Computed properties of YSc5N6 (Pmmm)

The starting structure is that of ScN (Fm-3m), with 1/6 of the Sc replaced by Y in one ordered arrangement.

VASP relaxed the cell in r2SCAN, with PBE PAW potentials (N, Sc_sv, Y_sv), a 520 eV cutoff, Gaussian smearing of 0.02 eV. That geometry also served for mBJ (VASP). A copy was also relaxed with PBEsol (Quantum ESPRESSO).

Computing times, on virtual CPUs of a shared server
Method | k-points | One run
r2SCAN (VASP) | 7×5×3 | not given
r2SCAN (GPAW) | 7×5×3 | 31 min on 8 CPUs
PBEsol (Quantum ESPRESSO) | 7×5×3 | not given
mBJ (VASP) | 7×5×3 | not given
One run is the wall time to compute the 12-atom cell from scratch, at fixed geometry with those k-points, plus any analysis of its bands, orbitals and charges, which differs between methods.

Method | Band gap (eV) | Formation energy (eV/atom) | Volume per atom (Å³) | Harmonic-mean hole mass (m_e)
r2SCAN | 0.36 | −2.146 | 12.02 | 0.35
mBJ | 0.96 | n/a | n/a | n/a
PBEsol | 0.00 | −2.030 | 11.68 | n/a

In r2SCAN the gap is nearly direct; the valence edge is mainly N p; the conduction edge is mainly Sc d.

At 0 K, the machine-learned potential MACE-MPA-0 finds no imaginary vibration in a supercell of 48 atoms.

The crystal is orthorhombic (Pmmm). Its primitive cell in JSON:
{"lattice_angstrom": [[-3.2327, 0.0, 0.0], [0.0, -4.5911, 0.0], [0.0, 0.0, 9.7206]], "species": ["N", "N", "N", "N", "N", "N", "Sc", "Sc", "Sc", "Sc", "Sc", "Y"], "fractional": [[0.0, 0.5, 0.822], [0.5, 0.0, 0.0], [0.0, 0.5, 0.178], [0.5, 0.0, 0.3355], [0.0, 0.5, 0.5], [0.5, 0.0, 0.6645], [0.0, 0.0, 0.8269], [0.0, 0.0, 0.1731], [0.5, 0.5, 0.3375], [0.0, 0.0, 0.5], [0.5, 0.5, 0.6625], [0.5, 0.5, 0.0]]}